Relaxed structures: Ba2Ag2ZnO2Se2

In Ba2Ag2ZnO2Se2, every Se atom was replaced by S or Te. Each began in the structure of Ba2Ag2ZnO2Se2, and the atoms and the lattice relaxed within its symmetry.

Ba2Ag2ZnO2Se2 (I4/mmm), relaxed in LDA+U (VASP):
{"group": "I4/mmm", "cell": {"a": 4.105, "c": 19.637}, "sites": [["Ag", "4d", 0, 0.5, 0.25], ["Ba", "4e", 0, 0, 0.4124], ["O", "4c", 0, 0.5, 0], ["Se", "4e", 0, 0, 0.1616], ["Zn", "2a", 0, 0, 0]]}

Ba2Ag2ZnO2Se2 (I4/mmm), relaxed in r2SCAN+D3(BJ) (our DFT code):
{"group": "I4/mmm", "cell": {"a": 4.208, "c": 20.035}, "sites": [["Ag", "4d", 0, 0.5, 0.25], ["Ba", "4e", 0, 0, 0.4129], ["O", "4c", 0, 0.5, 0], ["Se", "4e", 0, 0, 0.1617], ["Zn", "2a", 0, 0, 0]]}

Ba2Ag2ZnO2Se2 (I4/mmm), relaxed in LDA (SIESTA):
{"group": "I4/mmm", "cell": {"a": 4.173, "c": 19.451}, "sites": [["Ag", "4d", 0, 0.5, 0.25], ["Ba", "4e", 0, 0, 0.4117], ["O", "4c", 0, 0.5, 0], ["Se", "4e", 0, 0, 0.1606], ["Zn", "2a", 0, 0, 0]]}

Ba2Ag2ZnO2S2 (I4/mmm), unstable to distortion according to a learned potential, relaxed in PBEsol (our DFT code):
{"group": "I4/mmm", "cell": {"a": 4.135, "c": 19.165}, "sites": [["Ag", "4d", 0, 0.5, 0.25], ["Ba", "4e", 0, 0, 0.4088], ["O", "4c", 0, 0.5, 0], ["S", "4e", 0, 0, 0.1646], ["Zn", "2a", 0, 0, 0]]}

Ba2Ag2ZnO2S2 (I4/mmm), unstable to distortion according to a learned potential, relaxed in r2SCAN (our DFT code):
{"group": "I4/mmm", "cell": {"a": 4.166, "c": 19.687}, "sites": [["Ag", "4d", 0, 0.5, 0.25], ["Ba", "4e", 0, 0, 0.4099], ["O", "4c", 0, 0.5, 0], ["S", "4e", 0, 0, 0.1642], ["Zn", "2a", 0, 0, 0]]}

Ba2Ag2ZnO2S2 (I4/mmm), unstable to distortion according to a learned potential, relaxed in LDA+U (VASP):
{"group": "I4/mmm", "cell": {"a": 4.04, "c": 19.119}, "sites": [["Ag", "4d", 0, 0.5, 0.25], ["Ba", "4e", 0, 0, 0.4089], ["O", "4c", 0, 0.5, 0], ["S", "4e", 0, 0, 0.164], ["Zn", "2a", 0, 0, 0]]}

Ba2Ag2ZnO2S2 (I4/mmm), unstable to distortion according to a learned potential, relaxed in r2SCAN+D3(BJ) (our DFT code):
{"group": "I4/mmm", "cell": {"a": 4.149, "c": 19.464}, "sites": [["Ag", "4d", 0, 0.5, 0.25], ["Ba", "4e", 0, 0, 0.4095], ["O", "4c", 0, 0.5, 0], ["S", "4e", 0, 0, 0.1638], ["Zn", "2a", 0, 0, 0]]}

Ba2Ag2ZnO2S2 (I4/mmm), unstable to distortion according to a learned potential, relaxed in LDA (SIESTA):
{"group": "I4/mmm", "cell": {"a": 4.109, "c": 18.929}, "sites": [["Ag", "4d", 0, 0.5, 0.25], ["Ba", "4e", 0, 0, 0.4083], ["O", "4c", 0, 0.5, 0], ["S", "4e", 0, 0, 0.1638], ["Zn", "2a", 0, 0, 0]]}

Ba2Ag2ZnO2Te2 (I4/mmm), unstable to distortion according to a learned potential, relaxed in PBEsol (our DFT code):
{"group": "I4/mmm", "cell": {"a": 4.299, "c": 20.718}, "sites": [["Ag", "4d", 0, 0.5, 0.25], ["Ba", "4e", 0, 0, 0.4182], ["O", "4c", 0, 0.5, 0], ["Te", "4e", 0, 0, 0.1611], ["Zn", "2a", 0, 0, 0]]}

Ba2Ag2ZnO2Te2 (I4/mmm), unstable to distortion according to a learned potential, relaxed in r2SCAN (our DFT code):
{"group": "I4/mmm", "cell": {"a": 4.33, "c": 21.383}, "sites": [["Ag", "4d", 0, 0.5, 0.25], ["Ba", "4e", 0, 0, 0.4193], ["O", "4c", 0, 0.5, 0], ["Te", "4e", 0, 0, 0.1613], ["Zn", "2a", 0, 0, 0]]}

Ba2Ag2ZnO2Te2 (I4/mmm), unstable to distortion according to a learned potential, relaxed in LDA+U (VASP):
{"group": "I4/mmm", "cell": {"a": 4.213, "c": 20.638}, "sites": [["Ag", "4d", 0, 0.5, 0.25], ["Ba", "4e", 0, 0, 0.4184], ["O", "4c", 0, 0.5, 0], ["Te", "4e", 0, 0, 0.1606], ["Zn", "2a", 0, 0, 0]]}

Ba2Ag2ZnO2Te2 (I4/mmm), unstable to distortion according to a learned potential, relaxed in r2SCAN+D3(BJ) (our DFT code):
{"group": "I4/mmm", "cell": {"a": 4.312, "c": 21.118}, "sites": [["Ag", "4d", 0, 0.5, 0.25], ["Ba", "4e", 0, 0, 0.4188], ["O", "4c", 0, 0.5, 0], ["Te", "4e", 0, 0, 0.1608], ["Zn", "2a", 0, 0, 0]]}

Ba2Ag2ZnO2Te2 (I4/mmm), held on the lattice of Ba2Ag2ZnO2Se2, relaxed in HSE06 (our DFT code):
{"group": "I4/mmm", "cell": {"a": 4.234, "c": 20.207}, "sites": [["Ag", "4d", 0, 0.5, 0.25], ["Ba", "4e", 0, 0, 0.4174], ["O", "4c", 0, 0.5, 0], ["Te", "4e", 0, 0, 0.159], ["Zn", "2a", 0, 0, 0]]}

Ba2Ag2ZnO2Te2 (I4/mmm), held on the lattice of Ba2Ag2ZnO2Se2, relaxed in PBEsol (our DFT code):
{"group": "I4/mmm", "cell": {"a": 4.197, "c": 19.69}, "sites": [["Ag", "4d", 0, 0.5, 0.25], ["Ba", "4e", 0, 0, 0.416], ["O", "4c", 0, 0.5, 0], ["Te", "4e", 0, 0, 0.1584], ["Zn", "2a", 0, 0, 0]]}

Ba2Ag2ZnO2Te2 (I4/mmm), held on the lattice of Ba2Ag2ZnO2Se2, relaxed in r2SCAN (our DFT code):
{"group": "I4/mmm", "cell": {"a": 4.226, "c": 20.275}, "sites": [["Ag", "4d", 0, 0.5, 0.25], ["Ba", "4e", 0, 0, 0.4172], ["O", "4c", 0, 0.5, 0], ["Te", "4e", 0, 0, 0.159], ["Zn", "2a", 0, 0, 0]]}

Ba2Ag2ZnO2Te2 (I4/mmm), held on the lattice of Ba2Ag2ZnO2Se2, relaxed in LDA+U (VASP):
{"group": "I4/mmm", "cell": {"a": 4.105, "c": 19.64}, "sites": [["Ag", "4d", 0, 0.5, 0.25], ["Ba", "4e", 0, 0, 0.4164], ["O", "4c", 0, 0.5, 0], ["Te", "4e", 0, 0, 0.1578], ["Zn", "2a", 0, 0, 0]]}

Ba2Ag2ZnO2Te2 (I4/mmm), held on the lattice of Ba2Ag2ZnO2Se2, relaxed in r2SCAN+D3(BJ) (our DFT code):
{"group": "I4/mmm", "cell": {"a": 4.208, "c": 20.036}, "sites": [["Ag", "4d", 0, 0.5, 0.25], ["Ba", "4e", 0, 0, 0.4167], ["O", "4c", 0, 0.5, 0], ["Te", "4e", 0, 0, 0.1585], ["Zn", "2a", 0, 0, 0]]}
